Relaxed structures: TaW3Se8

The amount of Bi in TaW3Se8 was varied, by putting it in place of one Se atom (site 2 of 4) in cells of 24 and 12 atoms. In each cell the atoms and the lattice relaxed.

Bi substituting for Se (site 2 of 4) in TaW3Se8 (Pmm2), 6.25% Bi, relaxed in PBE+D3(BJ) (GPAW):
24
Lattice="6.5472 0 0 -3.2736 -0.0105 -5.712 0 13.1762 0.0235" pbc="T T T"
W 3.274 13.044 -4.817
Se 0 4.945 -4.737
Se 3.274 4.964 -4.723
Se 0 8.336 -4.743
Se 3.274 8.324 -4.744
W 0 13.077 -4.742
Se -1.632 1.585 -3.842
Se 1.632 1.585 -3.842
W -1.629 6.648 -3.79
W 1.629 6.648 -3.79
Se -1.657 11.379 -3.806
Se 1.657 11.379 -3.806
Se 1.649 4.971 -1.888
Se 4.898 4.971 -1.888
Se 1.635 8.33 -1.887
Se 4.912 8.33 -1.887
Ta 1.558 13.032 -1.861
Ta 4.989 13.032 -1.861
Se 3.274 1.637 -0.926
Bi 0 2.21 -0.946
W 0 6.643 -0.928
W 3.274 6.654 -0.92
Se 0 11.257 -0.91
Se 3.274 11.36 -0.931

Bi substituting for Se (site 2 of 4) in TaW3Se8 (Pmm2), 12.5% Bi, relaxed in PBE+D3(BJ) (GPAW):
12
Lattice="3.2626 0 0 0 0.0019 5.7244 0 -13.4229 -0.0063" pbc="T T T"
Se 0 -4.92 0.946
W 0 -0.196 0.886
Se 0 -8.298 0.957
Se 1.631 -11.923 1.894
W 1.631 -6.603 1.901
Se 1.631 -1.869 1.894
Se 1.631 -8.285 3.799
Se 1.631 -4.926 3.81
Ta 1.631 -0.223 3.843
Bi 0 -11.295 4.827
W 0 -6.61 4.774
Se 0 -1.953 4.785
